Crystal record: In3GaAl2Sb6 (P3m1)

This crystal was built from In3GaAl2P6 (P3m1; itself made from InP by substitution) by replacing P by Sb.

Method
Structure relaxed by PBEsol in the program VASP. Relaxed separately: the machine-learned potential PET-OMAD-S.

Computing times, on virtual CPUs of a shared server
Method | k-points | One run
PBEsol (VASP) | 7×7×1 | 2.7 min on 1 CPU
SCAN (VASP) | 7×7×1 | 26 min on 1 CPU
PET-OMAD-S | n/a | under 1 s on 1 CPU
One run is the wall time to compute the 12-atom cell from scratch, at fixed geometry with those k-points, plus any analysis of its bands, orbitals and charges, which differs between methods.

Structure
Trigonal, P3m1 (No. 156), with a = 4.480 Å, c = 21.970 Å
Al 1a (0, 0, 0.9991), 1c (2/3, 1/3, 0.1587)
Sb 1a (0, 0, 0.1211), 1c (2/3, 1/3, 0.2799), 1b (1/3, 2/3, 0.4542), 1a (0, 0, 0.6286), 1c (2/3, 1/3, 0.8036), 1b (1/3, 2/3, 0.9615)
Ga 1b (1/3, 2/3, 0.8403)
In 1b (1/3, 2/3, 0.3265), 1a (0, 0, 0.5009), 1c (2/3, 1/3, 0.6755)

Al has 4 Sb at 2.66 to 2.72 Å; In has 4 Sb at 2.78 to 2.81 Å; Ga has 4 Sb at 2.66 to 2.71 Å.

Stability
At 0 K, PET-OMAD-S finds no imaginary vibration in a supercell of 48 atoms.

Properties
Method | Formation energy (eV/atom) | Volume per atom (Å³) | Bulk modulus (GPa)
PBEsol | −0.075 | 31.83 | n/a
PET-OMAD-S | −0.081 | 31.69 | 45

It has no band gap in PBEsol.